Relaxed structures: GeNiSi

Films of GeNiSi with (110) faces were cut to different thicknesses. Each has the bulk's composition, and bare surfaces. The in-plane lattice was held at the bulk's, and all atoms relaxed.

The (110) surface of GeNiSi (F-43m), 4.0 Å film, relaxed in PBE (GPAW):
6
Lattice="5.609 0 0 0 3.9662 0 0 0 14.9831" pbc="T T F"
Ge 1.341 0 6.367
Ni 2.88 1.983 6.53
Si 4.192 0 6.712
Si 1.387 1.983 8.271
Ni 0.076 0 8.453
Ge 4.146 1.983 8.616

The (110) surface of GeNiSi (F-43m), 5.9 Å film, relaxed in PBE (GPAW):
9
Lattice="5.609 0 0 0 3.9662 0 0 0 16.9661" pbc="T T F"
Ge 1.343 0 6.322
Si 4.188 0 6.565
Ni 2.813 1.983 6.635
Ni 0.067 0 8.483
Si 1.404 1.983 8.483
Ge 4.277 1.983 8.483
Ni 2.813 1.983 10.331
Si 4.188 0 10.401
Ge 1.343 0 10.644

The (110) surface of GeNiSi (F-43m), 7.9 Å film, relaxed in PBE (GPAW):
12
Lattice="5.609 0 0 0 3.9662 0 0 0 18.9492" pbc="T T F"
Ge 1.292 0 6.39
Si 4.224 0 6.551
Ni 2.813 1.983 6.582
Si 1.409 1.983 8.408
Ge 4.256 1.983 8.453
Ni 0.028 0 8.593
Ni 2.833 1.983 10.356
Ge 1.452 0 10.496
Si 4.213 0 10.541
Ni 0.009 0 12.367
Si 1.42 1.983 12.399
Ge 4.096 1.983 12.559

The (110) surface of GeNiSi (F-43m), 9.9 Å film, relaxed in PBE (GPAW):
15
Lattice="5.609 0 0 0 3.9662 0 0 0 20.9323" pbc="T T F"
Ge 1.271 0 6.349
Si 4.226 0 6.538
Ni 2.805 1.983 6.626
Si 1.395 1.983 8.434
Ge 4.247 1.983 8.48
Ni 0.032 0 8.554
Ge 1.449 0 10.466
Si 4.232 0 10.466
Ni 2.828 1.983 10.466
Ni 0.032 0 12.379
Si 1.395 1.983 12.498
Ge 4.247 1.983 12.452
Ni 2.805 1.983 14.306
Si 4.226 0 14.394
Ge 1.271 0 14.583
